Crystal record: Na2HfMoO6 (R3)

This crystal was modelled from Li2HfMoO6 (R3; itself made from LiNbO3 by substitution) by replacing Li by Na.

How was it computed?
We optimised the atoms and lattice with plane-wave PBEsol in VASP, keeping the symmetry. We then ran the hybrid HSE06@PBE (GPAW) on the result. For comparison we relaxed it with the machine-learned potential PET-OMAD-S.

Computing times, on virtual CPUs of a shared server
Method | k-points | One run
PBEsol (VASP) | 6×6×6 | not given
HSE06@PBE (GPAW) | 3×3×3 | 2.1 min on 2 CPUs
PET-OMAD-S | n/a | under 1 s on 1 CPU
One run is the wall time to compute the 10-atom cell from scratch, at fixed geometry with those k-points, plus any analysis of its bands, orbitals and charges, which differs between methods.

Where are the atoms?
The crystal is trigonal (R3). Its primitive cell in fractional coordinates:
a, b, c = 5.542, 5.542, 5.542 Å; α, β, γ = 59.53°, 59.53°, 59.53°
Na 0.7474 0.7474 0.7474
Na 0.2496 0.2496 0.2496
O 0.2714 0.6821 0.8141
O 0.6821 0.8141 0.2714
O 0.8141 0.2714 0.6821
O 0.3313 0.2029 0.7499
O 0.7499 0.3313 0.2029
O 0.2029 0.7499 0.3313
Mo 0.5043 0.5043 0.5043
Hf 0.0033 0.0033 0.0033

Na has 3 O at 2.39 to 2.41 Å; Hf has 6 O at 2.03 to 2.09 Å; Mo has 6 O at 1.89 to 1.94 Å.

What does the calculation predict?
Property | Method and value
Band gap (eV) | PBEsol gives 1.82, HSE06@PBE gives 3.62
Formation energy (eV/atom) | PBEsol gives −2.519
Volume per atom (Å³) | PBEsol gives 11.91, PET-OMAD-S gives 11.95
Bulk modulus (GPa) | PET-OMAD-S gives 123

In PBEsol the gap is direct; the valence edge is mainly O p; the conduction edge is mainly Mo d.

What is known of its stability?
At 0 K, PET-OMAD-S finds no imaginary vibration in a supercell of 80 atoms.